In3Ga2Sb5 (C2)

The starting structure is that of InSb (F-43m), with 2/5 of the In replaced by Ga in one ordered arrangement.

PBEsol: plane-wave DFT (VASP), gave the structure
SevenNet-0+D3(BJ): machine-learned potential, relaxed for itself

Computing times, on virtual CPUs of a shared server
Method | k-points | One run
PBEsol (VASP) | 5×5×4 | 3.4 min on 2 CPUs
SevenNet-0+D3(BJ) | n/a | under 1 s on 1 CPU
One run is the wall time to compute the 10-atom cell from scratch, at fixed geometry with those k-points, plus any analysis of its bands, orbitals and charges, which differs between methods.

The crystal is monoclinic (C2). Its primitive cell in POSCAR format:
In3Ga2Sb5
1.0
7.1172 -3.1805 0.0117
7.1172 3.1805 0.0117
-7.1055 0 7.0747
Ga In Sb
2 3 5
Direct
0.5984 0.8001 0.8029
0.1999 0.4016 0.1971
0.8036 0.0037 0.6001
0.4006 0.5994 0
0.9963 0.1964 0.3999
0.2624 0.9629 0.9101
0.0371 0.7376 0.0899
0.8695 0.5399 0.297
0.6223 0.3777 0.5
0.4601 0.1305 0.703

In has 4 Sb at 2.81 to 2.82 Å; Ga has 4 Sb at 2.65 to 2.66 Å.

At 0 K, PBEsol finds no imaginary vibration at the zone centre.

Property | Method and value
Formation energy (eV/atom) | PBEsol gives −0.088, SevenNet-0+D3(BJ) gives −0.052
Volume per atom (Å³) | PBEsol gives 32.08, SevenNet-0+D3(BJ) gives 32.44
Bulk modulus (GPa) | PBEsol gives 46, SevenNet-0+D3(BJ) gives 42
Highest TO phonon at Γ (cm⁻¹) | PBEsol gives 202, SevenNet-0+D3(BJ) gives 184

It has no band gap in PBEsol.